Relaxed structures: Ag4S3O3

Hydrostatic pressure was applied to Ag4S3O3. The atoms and the lattice relaxed at each pressure.

Ag4S3O3 (P1), relaxed in HSE06 (VASP):
10
Lattice="-1.0014 1.3146 4.0474 0.6066 -5.8856 -0.1061 7.264 -0.0045 -0.1627" pbc="T T T"
Ag 3.504 -4.371 0.085
Ag 6.943 -4.409 0.072
O 5.234 -5.493 0.32
S 5.906 -2.553 1.069
Ag 0.348 -0.999 1.68
S 2.478 -5.16 2.038
O 3.344 -1.911 2.718
Ag 3.551 -0.127 3.54
O 6.28 1.108 3.753
S 0.583 -1.766 3.922

Ag4S3O3 (P1), at 2.5 GPa, relaxed in r2SCAN (our DFT code):
10
Lattice="-0.9016 1.2313 3.6828 0.605 -5.8982 0.0424 7.326 0.0039 0.0393" pbc="T T T"
S 1.604 -3.072 0.1
Ag 3.563 -4.345 0.238
Ag 7.014 -4.439 0.379
O 5.285 -5.501 0.625
S 5.931 -2.554 1.273
Ag 0.364 -1.013 1.583
S 1.926 0.677 2.085
O 3.499 -1.991 2.465
Ag 3.717 -0.208 3.32
O 6.409 0.984 3.469

Ag4S3O3 (P1), at 2.5 GPa, relaxed in PBEsol (our DFT code):
10
Lattice="-0.8516 1.2304 3.5908 0.6033 -5.8845 0.0461 7.215 -0.0048 0.1135" pbc="T T T"
Ag 3.52 -4.337 0.244
S 1.585 -3.035 0.167
Ag 6.924 -4.439 0.456
O 5.207 -5.514 0.677
S 5.815 -2.567 1.338
Ag 0.363 -1.009 1.566
S 1.891 0.691 2.085
O 3.523 -1.987 2.373
Ag 3.714 -0.211 3.253
O 6.356 0.957 3.425

Ag4S3O3 (P1), at 2.5 GPa, relaxed in HSE06 (VASP):
10
Lattice="-0.953 1.2745 3.8532 0.6007 -5.8582 -0.0477 7.2431 0.0005 -0.0803" pbc="T T T"
S 1.581 -3.064 -0.023
Ag 3.5 -4.335 0.144
Ag 6.927 -4.398 0.191
O 5.219 -5.463 0.439
S 5.887 -2.539 1.134
Ag 0.357 -1.002 1.621
S 2.473 -5.151 2.052
O 3.382 -1.928 2.574
Ag 3.593 -0.158 3.412
O 6.306 1.057 3.582
